Relaxed structures: W3Ag

In W3Ag, every Ag atom was replaced by Cu, Ru or Rh. Each began in the structure of W3Ag, and the atoms and the lattice relaxed within its symmetry.

W3Ru (Immm), unstable to distortion according to a learned potential, relaxed in r2SCAN:
{"group": "Immm", "cell": {"a": 3.128, "b": 4.464, "c": 8.838}, "sites": [["Ru", "2c", 0, 0, 0.5], ["W", "2a", 0, 0, 0], ["W", "4j", 0, 0.5, 0.2578]]}

W3Ru (Immm), unstable to distortion according to a learned potential, relaxed in PBEsol:
{"group": "Immm", "cell": {"a": 3.119, "b": 4.443, "c": 8.788}, "sites": [["Ru", "2c", 0, 0, 0.5], ["W", "2a", 0, 0, 0], ["W", "4j", 0, 0.5, 0.2577]]}

W3Rh (Immm), unstable to distortion according to a learned potential, relaxed in PBEsol:
{"group": "Immm", "cell": {"a": 3.364, "b": 4.286, "c": 8.474}, "sites": [["Rh", "2c", 0, 0, 0.5], ["W", "2a", 0, 0, 0], ["W", "4j", 0, 0.5, 0.2595]]}

W3Rh (Immm), held on the lattice of W3Ag, relaxed in r2SCAN:
{"group": "Immm", "cell": {"a": 3.301, "b": 4.46, "c": 8.789}, "sites": [["Rh", "2c", 0, 0, 0.5], ["W", "2a", 0, 0, 0], ["W", "4j", 0, 0.5, 0.2606]]}

W3Rh (Immm), held on the lattice of W3Ag, relaxed in PBEsol:
{"group": "Immm", "cell": {"a": 3.305, "b": 4.419, "c": 8.72}, "sites": [["Rh", "2c", 0, 0, 0.5], ["W", "2a", 0, 0, 0], ["W", "4j", 0, 0.5, 0.2605]]}
